Relaxed structures: FePdSb4

Films of FePdSb4 with (010) faces were cut to different thicknesses. Each has the bulk's composition, and bare surfaces. Indices refer to the conventional cell of the ordered crystal (P21/c). The in-plane lattice was held at the bulk's, and all atoms relaxed.

FePdSb4 (P21/c), relaxed in r2SCAN+rVV10:
{"group": "P2_1/c", "cell": {"a": 6.285, "b": 6.399, "c": 6.445, "beta": 94.95}, "sites": [["Fe", "2a", 0, 0, 0], ["Pd", "2d", 0.5, 0, 0.5], ["Sb", "4e", 0.0948, 0.1422, 0.6528], ["Sb", "4e", 0.3645, 0.6277, 0.6113]]}

The (010) surface of FePdSb4 (P21/c), 6.4 Å film, relaxed in r2SCAN:
12
Lattice="6.4742 -0.0437 0 -0.5114 6.2997 0 0 0 17.991" pbc="T T F"
Sb 3.915 2.048 6.653
Sb 4.994 5.417 7.44
Pd 6.11 3.101 7.616
Sb 2.1 3.996 7.824
Fe 3.255 0.057 7.89
Sb 1.008 0.977 7.99
Sb 4.245 0.955 10.001
Fe 0.017 0.079 10.101
Sb 5.337 3.974 10.167
Pd 2.873 3.123 10.375
Sb 1.757 5.439 10.551
Sb 0.678 2.07 11.338

The (010) surface of FePdSb4 (P21/c), 6.4 Å film, relaxed in PBEsol:
12
Lattice="6.3962 -0.0001 0 -0.4631 6.2497 0 0 0 17.991" pbc="T T F"
Sb 3.884 2.04 6.667
Sb 4.97 5.425 7.417
Pd 6.048 3.125 7.607
Sb 2.102 3.975 7.848
Fe 3.217 0.066 7.928
Sb 1.009 0.994 7.988
Sb 4.207 0.994 10.003
Fe 0.018 0.066 10.063
Sb 5.3 3.975 10.143
Pd 2.849 3.125 10.384
Sb 1.772 5.425 10.574
Sb 0.686 2.04 11.324

The (010) surface of FePdSb4 (P21/c), 6.4 Å film, relaxed in r2SCAN+rVV10:
12
Lattice="6.4451 -0.0389 0 -0.5047 6.2652 0 0 0 17.991" pbc="T T F"
Sb 3.895 2.041 6.631
Sb 4.977 5.392 7.433
Pd 6.079 3.084 7.625
Sb 2.092 3.976 7.823
Fe 3.244 0.061 7.885
Sb 1.009 0.974 8.001
Sb 4.232 0.955 9.99
Fe 0.022 0.08 10.106
Sb 5.315 3.956 10.168
Pd 2.856 3.103 10.366
Sb 1.755 5.412 10.558
Sb 0.672 2.06 11.36

The (010) surface of FePdSb4 (P21/c), 9.5 Å film, relaxed in r2SCAN:
18
Lattice="6.4742 -0.0437 0 -0.5114 6.2997 0 0 0 21.1706" pbc="T T F"
Sb 4.069 0.912 6.814
Sb 4.986 4.351 6.79
Sb 2.165 2.968 7.905
Pd 6.16 2.083 8.231
Sb 0.563 6.129 8.22
Fe 2.968 5.243 8.371
Sb 5.105 4.191 9.617
Sb 4.267 0.873 9.876
Fe 0 0 10.585
Pd 2.981 3.128 10.585
Sb 1.696 5.383 11.294
Sb 0.858 2.064 11.554
Fe 2.995 1.013 12.8
Pd -0.197 4.173 12.94
Sb 5.4 0.127 12.95
Sb 3.798 3.288 13.266
Sb 0.977 1.905 14.381
Sb 1.894 5.344 14.356

The (010) surface of FePdSb4 (P21/c), 9.5 Å film, relaxed in PBEsol:
18
Lattice="6.3962 -0.0001 0 -0.4631 6.2497 0 0 0 21.1706" pbc="T T F"
Sb 4.961 4.239 6.837
Sb 4.109 0.865 6.851
Sb 2.194 2.922 7.937
Sb 0.619 6.017 8.224
Pd 6.143 2.058 8.313
Fe 3.003 5.179 8.428
Sb 5.128 4.149 9.7
Sb 4.199 0.885 9.89
Fe 0 0 10.585
Pd 2.967 3.125 10.585
Sb 1.734 5.364 11.281
Sb 0.805 2.101 11.471
Fe 2.93 1.071 12.742
Sb 5.314 0.233 12.946
Pd -0.21 4.191 12.858
Sb 3.739 3.327 13.233
Sb 0.972 2.01 14.333
Sb 1.824 5.385 14.32

The (010) surface of FePdSb4 (P21/c), 9.5 Å film, relaxed in r2SCAN+rVV10:
18
Lattice="6.4451 -0.0389 0 -0.5047 6.2652 0 0 0 21.1706" pbc="T T F"
Sb 4.069 0.887 6.824
Sb 4.976 4.296 6.805
Sb 2.166 2.935 7.91
Sb 0.576 6.072 8.228
Pd 6.145 2.054 8.263
Fe 2.969 5.198 8.393
Sb 5.101 4.157 9.638
Sb 4.241 0.866 9.886
Fe 0 0 10.585
Pd 2.97 3.113 10.585
Sb 1.699 5.36 11.285
Sb 0.839 2.07 11.533
Fe 2.972 1.029 12.778
Sb 5.365 0.154 12.943
Pd -0.205 4.172 12.908
Sb 3.774 3.292 13.261
Sb 1.872 5.339 14.347
Sb 0.964 1.93 14.365

The (010) surface of FePdSb4 (P21/c), 12.7 Å film, relaxed in r2SCAN+rVV10:
24
Lattice="6.4451 -0.0389 0 -0.5047 6.2652 0 0 0 24.3502" pbc="T T F"
Sb 4.053 1.373 6.954
Sb 5.053 4.789 6.976
Sb 2.132 3.46 7.873
Pd 6.153 2.56 8.326
Sb 1.067 0.279 8.369
Fe 2.931 5.671 8.527
Sb 4.249 1.417 9.907
Sb 5.014 4.715 9.851
Pd 2.746 3.643 10.565
Fe 0.064 0.575 10.732
Sb 0.401 2.863 11.384
Sb 1.781 6.012 11.397
Sb 3.624 2.843 12.967
Sb 5.004 5.992 12.953
Fe 3.287 0.555 13.618
Pd 5.969 3.624 13.785
Sb 1.026 1.436 14.443
Sb 1.791 4.735 14.499
Fe -0.292 5.69 15.823
Sb 4.289 0.26 15.981
Pd 2.93 2.58 16.024
Sb 5.354 3.441 16.478
Sb 0.83 1.392 17.396
Sb 1.83 4.809 17.374
